Relaxed structures: Hf4AlC2Se

One point defect at a time was put into Hf4AlC2Se: Se-on-C antisite; Al vacancy; Se vacancy. The perfect cell has 32 atoms. Its lattice was held, and the atoms relaxed.

A neutral Se-on-C antisite in Hf4AlC2Se (P-6m2), 32-atom cell, relaxed in r2SCAN (our DFT code):
{"group": "P3m1", "cell": {"a": 6.699, "c": 13.353}, "sites": [["Al", "1c", "2/3", "1/3", 0.9922], ["Al", "3d", 0.1732, 0.3463, 0.9982], ["C", "1a", 0, 0, 0.7382], ["C", "3d", 0.5003, 0.0006, 0.7366], ["C", "3d", 0.501, 0.002, 0.2622], ["Hf", "1b", "1/3", "2/3", 0.1704], ["Hf", "1b", "1/3", "2/3", 0.8278], ["Hf", "1c", "2/3", "1/3", 0.3554], ["Hf", "1c", "2/3", "1/3", 0.6466], ["Hf", "3d", 0.1652, 0.3304, 0.6475], ["Hf", "3d", 0.1825, 0.3651, 0.3614], ["Hf", "3d", 0.3328, 0.1664, 0.8301], ["Hf", "3d", 0.3627, 0.1814, 0.1621], ["Se", "1a", 0, 0, 0.2618], ["Se", "1b", "1/3", "2/3", 0.5096], ["Se", "3d", 0.3342, 0.1671, 0.5013]]}

A neutral Se-on-C antisite in Hf4AlC2Se (P-6m2), 32-atom cell, relaxed in PBEsol (VASP):
{"group": "P3m1", "cell": {"a": 6.637, "c": 13.305}, "sites": [["Al", "1a", 0, 0, 0.9918], ["Al", "3d", 0.5045, 0.009, 0.9982], ["C", "1b", "1/3", "2/3", 0.7384], ["C", "3d", 0.3323, 0.1661, 0.2623], ["C", "3d", 0.3329, 0.1664, 0.7372], ["Hf", "1a", 0, 0, 0.3564], ["Hf", "1a", 0, 0, 0.6459], ["Hf", "1c", "2/3", "1/3", 0.1712], ["Hf", "1c", "2/3", "1/3", 0.8274], ["Hf", "3d", 0.0028, 0.5014, 0.6467], ["Hf", "3d", 0.1515, 0.3031, 0.1629], ["Hf", "3d", 0.167, 0.3339, 0.829], ["Hf", "3d", 0.5143, 0.0286, 0.3622], ["Se", "1b", "1/3", "2/3", 0.2604], ["Se", "1c", "2/3", "1/3", 0.5089], ["Se", "3d", 0.1661, 0.3323, 0.5015]]}

A neutral Al vacancy in Hf4AlC2Se (P-6m2), 32-atom cell, relaxed in r2SCAN (our DFT code):
{"group": "P-6m2", "cell": {"a": 6.699, "c": 13.353}, "sites": [["Al", "3j", 0.3601, 0.1801, 0], ["C", "2i", "2/3", "1/3", 0.2637], ["C", "6n", 0.1657, 0.3314, 0.262], ["Hf", "2g", 0, 0, 0.1688], ["Hf", "2h", "1/3", "2/3", 0.352], ["Hf", "6n", 0.3315, 0.1658, 0.3533], ["Hf", "6n", 0.5022, 0.0044, 0.172], ["Se", "1b", 0, 0, 0.5], ["Se", "3k", 0.0008, 0.5004, 0.5]]}

A neutral Al vacancy in Hf4AlC2Se (P-6m2), 32-atom cell, relaxed in PBEsol (VASP):
{"group": "P-6m2", "cell": {"a": 6.637, "c": 13.305}, "sites": [["Al", "3j", 0.3364, 0.1682, 0], ["C", "2i", "2/3", "1/3", 0.2625], ["C", "6n", 0.1663, 0.3327, 0.2622], ["Hf", "2g", 0, 0, 0.1715], ["Hf", "2h", "1/3", "2/3", 0.3532], ["Hf", "6n", 0.3324, 0.1662, 0.3541], ["Hf", "6n", 0.5016, 0.0032, 0.172], ["Se", "1b", 0, 0, 0.5], ["Se", "3k", 0.0004, 0.5002, 0.5]]}

A neutral Se vacancy in Hf4AlC2Se (P-6m2), 32-atom cell, relaxed in r2SCAN (our DFT code):
{"group": "P-6m2", "cell": {"a": 6.699, "c": 13.353}, "sites": [["Al", "1c", "1/3", "2/3", 0], ["Al", "3j", 0.3284, 0.1642, 0], ["C", "2i", "2/3", "1/3", 0.2678], ["C", "6n", 0.1671, 0.3341, 0.2664], ["Hf", "2g", 0, 0, 0.1741], ["Hf", "2h", "1/3", "2/3", 0.354], ["Hf", "6n", 0.3313, 0.1656, 0.3556], ["Hf", "6n", 0.5003, 0.0006, 0.1729], ["Se", "3k", 0.0006, 0.5003, 0.5]]}

A neutral Se vacancy in Hf4AlC2Se (P-6m2), 32-atom cell, relaxed in PBEsol (VASP):
{"group": "P-6m2", "cell": {"a": 6.637, "c": 13.305}, "sites": [["Al", "1c", "1/3", "2/3", 0], ["Al", "3j", 0.33, 0.165, 0], ["C", "2i", "2/3", "1/3", 0.2676], ["C", "6n", 0.1668, 0.3337, 0.266], ["Hf", "2g", 0, 0, 0.1748], ["Hf", "2h", "1/3", "2/3", 0.3549], ["Hf", "6n", 0.3314, 0.1657, 0.3564], ["Hf", "6n", 0.5003, 0.0006, 0.1739], ["Se", "3k", 0.0005, 0.5003, 0.5]]}
